Crystal record: Sc3RuIr2Ga3 (P-62m)

Sc3RuIr2Ga3 was derived from Sc3RuCo2Ga3 (P-62m) by replacing Co by Ir.

VASP relaxed the cell in PBEsol, with PBE PAW potentials (Sc_sv, Ga_d, Ru_pv, Ir), a 450 eV cutoff, Gaussian smearing of 0.1 eV. A copy was also relaxed with the machine-learned potential SevenNet-l3i5 and r2SCAN (GPAW).

Computing times, on virtual CPUs of a shared Intel Xeon server
Method | k-points | One run
PBEsol (VASP) | 5×5×10 | not given
MS-B86bl (VASP) | 5×5×10 | not given
r2SCAN (GPAW) | 5×5×10 | 3.2 min on 8 CPUs
SevenNet-l3i5 | n/a | under 1 s on 1 CPU
One run is the wall time to compute the 9-atom cell from scratch, at fixed geometry with those k-points, plus any analysis of its bands, orbitals and charges, which differs between methods.

The density of states is a broadened average over interpolated bands, and can be 20% or more from the value at the Fermi level itself.

The crystal is hexagonal (P-62m). Its primitive cell in POSCAR format:
Sc3RuIr2Ga3
1.0
7.3014 0 0
-3.6507 6.3232 0
0 0 3.1514
Sc Ir Ga Ru
3 2 3 1
Direct
0 0.6144 0
0.6144 0 0
0.3856 0.3856 0
0.6667 0.3333 0.5
0.3333 0.6667 0.5
0 0.2788 0.5
0.2788 0 0.5
0.7212 0.7212 0.5
0 0 0

Property | Method and value
Formation energy (eV/atom) | PBEsol gives −0.783, SevenNet-l3i5 gives −0.807, r2SCAN gives −0.860
Volume per atom (Å³) | PBEsol gives 16.17, SevenNet-l3i5 gives 16.61, r2SCAN gives 16.54
Bulk modulus (GPa) | SevenNet-l3i5 gives 140
Density of states at E_F (states/eV per atom) | PBEsol gives 0.77, r2SCAN gives 0.74

It has no band gap in PBEsol. With 7×7×13 k-points in place of 5×5×10, PBEsol gives a density of states at E_F of 0.84 states/eV per atom.

At 0 K, SevenNet-l3i5 finds no imaginary vibration in a supercell of 36 atoms.